Relaxed structures: KBiO2

In KBiO2, a fraction x of the K atoms was replaced by Cs. Every composition used one cell of 8 atoms with 2 of these sites, and the atoms and the lattice relaxed.

KBiO2 (C2/c), relaxed in r2SCAN+D3(BJ):
{"group": "C2/c", "cell": {"a": 7.797, "b": 7.775, "c": 5.945, "beta": 124.83}, "sites": [["Bi", "4e", 0, 0.3913, 0.75], ["K", "4e", 0, 0.129, 0.25], ["O", "8f", 0.1908, 0.4341, 0.2229]]}

CsKBi2O4 (C2), relaxed in r2SCAN+D3(BJ):
{"group": "C2", "cell": {"a": 8.11, "b": 8.534, "c": 5.96, "beta": 123.62}, "sites": [["Bi", "2a", 0, 0.9019, 0], ["Bi", "2b", 0, 0.0976, 0.5], ["Cs", "2b", 0, 0.6351, 0.5], ["K", "2a", 0, 0.3693, 0], ["O", "4c", 0.1791, 0.057, 0.9587], ["O", "4c", 0.183, 0.9411, 0.4682]]}

CsBiO2 (C2/c), relaxed in r2SCAN:
{"group": "C2/c", "cell": {"a": 8.311, "b": 9.402, "c": 5.976, "beta": 122.7}, "sites": [["Bi", "4e", 0, 0.0869, 0.75], ["Cs", "4e", 0, 0.3583, 0.25], ["O", "8f", 0.1752, 0.0531, 0.208]]}

CsBiO2 (C2/c), relaxed in r2SCAN+D3(BJ):
{"group": "C2/c", "cell": {"a": 8.265, "b": 9.153, "c": 5.961, "beta": 122.46}, "sites": [["Bi", "4e", 0, 0.09, 0.75], ["Cs", "4e", 0, 0.3601, 0.25], ["O", "8f", 0.1754, 0.0541, 0.2066]]}
